Relaxed structures from a DFT study of Sb on Zr's site in HfZrO4 (Cmmm)

They can include metastable forms and reference structures, such as a clean host or a free molecule. Learned potentials proposed many of the starting structures, and made any amorphous part.

A periodic cell (Hf12O48SbZr11, charge +1), relaxed in DD-RSH-CAM:
72
Lattice="6.855 -6.8707 0 -6.855 -6.8707 0 0 0 -9.7154" pbc="T T T"
Hf 0.015 -6.872 -9.705
Hf 6.843 -6.871 -9.71
O -4.717 -6.871 -9.611
O -2.135 -6.871 -9.612
O -0.012 -12.417 -8.099
Zr 0 -10.306 -8.101
O 3.429 -9.014 -8.101
O -3.427 -8.877 -8.098
O 0.017 -8.2 -8.099
Sb -3.424 -6.874 -8.107
Zr 3.428 -6.873 -8.098
O 0.015 -5.544 -8.1
O -3.426 -4.868 -8.098
O 3.429 -4.731 -8.101
Zr 0.003 -3.434 -8.1
O -0.012 -1.326 -8.099
O -4.711 -6.87 -6.592
O -2.14 -6.871 -6.59
Hf -3.425 -10.301 -6.47
O -1.33 -10.301 -6.48
O 1.334 -10.316 -6.481
Hf 0.014 -6.872 -6.494
O 2.1 -6.872 -6.482
O 4.757 -6.873 -6.483
Hf 6.843 -6.872 -6.49
Hf -3.426 -3.444 -6.467
O -1.331 -3.443 -6.481
O 1.334 -3.43 -6.48
O 0.031 -12.422 -4.869
Zr 0.001 -10.306 -4.861
O -3.427 -8.962 -4.862
O 3.429 -8.99 -4.87
O -0.028 -8.191 -4.87
Zr 3.43 -6.873 -4.865
O -0.028 -5.553 -4.87
O -3.426 -4.782 -4.861
O 3.43 -4.754 -4.871
Zr 0.002 -3.437 -4.861
O 0.032 -1.322 -4.868
Zr -3.425 -6.874 -4.84
Hf -3.425 -10.307 -3.24
O -1.33 -10.32 -3.242
O 1.333 -10.294 -3.242
O -4.741 -6.872 -3.24
O -2.111 -6.872 -3.241
Hf 0.01 -6.873 -3.24
O 2.1 -6.871 -3.243
O 4.758 -6.872 -3.242
Hf 6.848 -6.872 -3.241
O 1.334 -3.451 -3.242
Hf -3.426 -3.438 -3.241
O -1.33 -3.423 -3.242
O 0.03 -12.422 -1.616
Zr 0.001 -10.306 -1.621
O -3.426 -8.962 -1.624
O 3.428 -8.989 -1.613
O -0.025 -8.192 -1.615
Zr -3.426 -6.874 -1.64
Zr 3.429 -6.872 -1.621
O -0.027 -5.552 -1.615
O -3.425 -4.784 -1.624
O 3.429 -4.754 -1.612
Zr 0.002 -3.437 -1.622
O 0.03 -1.322 -1.616
Hf -3.425 -10.296 -0.015
O -1.331 -10.301 -0.004
O 1.335 -10.316 -0.003
O 2.103 -6.872 0
O 4.755 -6.873 0
Hf -3.426 -3.448 -0.017
O -1.331 -3.443 -0.003
O 1.334 -3.43 -0.004

A periodic cell (Hf12O48SbZr11, net moment 1 μB), relaxed in DD-RSH-CAM:
72
Lattice="6.855 -6.8707 0 -6.855 -6.8707 0 0 0 -9.7154" pbc="T T T"
O 0.002 -12.415 -8.1
Zr 0.001 -10.307 -8.099
O -3.426 -8.984 -8.1
O 3.429 -8.978 -8.1
O 0.001 -8.199 -8.099
Sb -3.426 -6.873 -8.099
Zr 3.429 -6.872 -8.1
O 0.001 -5.545 -8.099
O -3.426 -4.761 -8.1
O 3.429 -4.766 -8.099
Zr 0.002 -3.436 -8.099
O 0.002 -1.329 -8.1
O -1.328 -10.311 -6.481
O 1.331 -10.304 -6.48
Hf 3.429 -10.302 -6.478
O -4.762 -6.872 -6.468
O -2.089 -6.872 -6.469
Hf 0.008 -6.872 -6.482
O 2.102 -6.872 -6.48
O 4.756 -6.872 -6.48
Hf 6.852 -6.872 -6.484
O -1.328 -3.433 -6.481
O 1.331 -3.44 -6.48
Hf 3.429 -3.443 -6.478
O -0.002 -12.416 -4.861
Zr 0.001 -10.308 -4.864
O -3.425 -8.983 -4.863
O 3.429 -8.979 -4.861
O 0.004 -8.2 -4.861
Zr -3.424 -6.873 -4.857
Zr 3.43 -6.872 -4.861
O 0.003 -5.544 -4.861
O -3.424 -4.761 -4.863
O 3.43 -4.765 -4.861
Zr 0.001 -3.436 -4.864
O -0.002 -1.328 -4.861
Hf -3.426 -10.306 -3.242
O -1.327 -10.305 -3.242
O 1.331 -10.31 -3.243
O -4.754 -6.872 -3.243
O -2.097 -6.872 -3.241
Hf 0.003 -6.872 -3.244
O 2.101 -6.872 -3.242
O 4.757 -6.872 -3.242
Hf -3.426 -3.439 -3.242
O -1.327 -3.439 -3.241
O 1.331 -3.434 -3.243
Hf 0.001 -0.001 -3.241
O 0 -12.415 -1.623
Zr 0.002 -10.307 -1.621
O -3.427 -8.983 -1.621
O 3.428 -8.98 -1.623
O 0.005 -8.199 -1.624
Zr -3.428 -6.872 -1.627
Zr 3.429 -6.872 -1.622
O 0.005 -5.545 -1.624
O -3.427 -4.761 -1.621
O 3.429 -4.765 -1.624
Zr 0.003 -3.436 -1.621
O 0 -1.329 -1.623
O -1.328 -10.31 -0.004
O 1.331 -10.304 -0.003
Hf 3.429 -10.301 -0.005
O -4.762 -6.872 -0.015
O -2.09 -6.872 -0.015
Hf 0.006 -6.872 0
O 2.101 -6.872 -0.004
O 4.756 -6.872 -0.004
Hf 6.851 -6.872 -0.001
O -1.328 -3.434 -0.004
O 1.331 -3.441 -0.003
Hf 3.429 -3.443 -0.005

A periodic cell (Hf12O48SbZr11, charge -1), relaxed in DD-RSH-CAM:
72
Lattice="6.855 -6.8707 0 -6.855 -6.8707 0 0 0 -9.7154" pbc="T T T"
O -1.326 -10.328 -9.708
O 1.323 -10.297 -9.709
Hf 3.426 -10.29 -9.705
O 2.104 -6.88 -9.71
O 4.752 -6.878 -9.711
O 1.323 -3.458 -9.707
Hf 3.426 -3.465 -9.71
O -1.327 -3.43 -9.71
O 0.011 -12.423 -8.087
Zr -0.001 -10.314 -8.087
O -3.432 -9.099 -8.091
O 3.428 -8.95 -8.088
O -0.012 -8.204 -8.088
Sb -3.428 -6.882 -8.091
Zr 3.428 -6.876 -8.085
O -0.012 -5.554 -8.087
O 3.427 -4.803 -8.087
O -3.434 -4.656 -8.091
Zr -0.002 -3.444 -8.087
O 0.007 -1.335 -8.088
O -1.327 -10.325 -6.467
O 1.323 -10.298 -6.466
Hf 3.426 -10.292 -6.472
Hf 0 -6.879 -6.456
O 2.103 -6.879 -6.464
O 4.754 -6.878 -6.464
O 1.323 -3.454 -6.467
Hf 3.425 -3.461 -6.469
O -1.327 -3.431 -6.467
Hf 0 -0.009 -6.457
O -4.821 -6.885 -6.327
O -2.029 -6.881 -6.311
Zr -3.427 -6.878 -4.851
O -3.43 -4.747 -4.852
O -0.039 -12.414 -4.84
Zr -0.002 -10.313 -4.848
O -3.428 -9.009 -4.849
O 3.427 -8.974 -4.835
O 0.042 -8.216 -4.836
Zr 3.427 -6.878 -4.844
O 0.042 -5.541 -4.838
O 3.426 -4.782 -4.838
Zr -0.002 -3.443 -4.848
O -0.042 -1.343 -4.838
O -1.33 -10.297 -3.23
O 1.328 -10.334 -3.23
O -4.775 -6.877 -3.231
O -2.082 -6.876 -3.23
Hf -0.005 -6.878 -3.23
O 2.101 -6.878 -3.231
O 4.754 -6.876 -3.23
O -1.33 -3.465 -3.229
Hf -3.429 -3.447 -3.23
O 1.327 -3.425 -3.231
Hf 3.426 -3.441 -3.229
Hf 0.004 -0.007 -3.229
O -0.035 -12.414 -1.619
Zr -0.002 -10.314 -1.612
O -3.431 -9.008 -1.609
O 3.426 -8.974 -1.626
O 0.041 -8.215 -1.622
Zr -3.429 -6.879 -1.617
Zr 3.426 -6.879 -1.617
O 0.04 -5.542 -1.621
O 3.426 -4.785 -1.625
O -3.432 -4.749 -1.607
Zr 0.001 -3.444 -1.612
O -0.037 -1.343 -1.62
O -4.816 -6.881 -0.125
O -2.034 -6.88 -0.143
Hf 0.001 -6.879 -0.003
Hf -0.003 -0.008 -0.001
